Relaxed structures: TiAl

A uniaxial stress strained TiAl along [110]. Positive strain is tensile. The atoms and the rest of the lattice relaxed, so that the only stress is the imposed one.

TiAl (P4/nmm), +1% uniaxial strain along [110], relaxed in PBEsol (GPAW):
{"group": "Cmme", "cell": {"a": 4.141, "b": 4.183, "c": 7.45}, "sites": [["Al", "4g", 0, 0.25, 0.1243], ["Ti", "4g", 0, 0.25, 0.6338]]}

TiAl (P4/nmm), +2% uniaxial strain along [110], relaxed in PBEsol (GPAW):
{"group": "Cmme", "cell": {"a": 4.14, "b": 4.224, "c": 7.395}, "sites": [["Al", "4g", 0, 0.25, 0.1241], ["Ti", "4g", 0, 0.25, 0.6337]]}

TiAl (P4/nmm), +3% uniaxial strain along [110], relaxed in PBEsol (GPAW):
{"group": "Cmme", "cell": {"a": 4.135, "b": 4.266, "c": 7.344}, "sites": [["Al", "4g", 0, 0.25, 0.1238], ["Ti", "4g", 0, 0.25, 0.6336]]}

TiAl (P4/nmm), +3% uniaxial strain along [110], other dimensions held, relaxed in PBEsol (GPAW):
{"group": "Cmme", "cell": {"a": 4.142, "b": 4.266, "c": 7.504}, "sites": [["Al", "4g", 0, 0.25, 0.125], ["Ti", "4g", 0, 0.25, 0.6333]]}
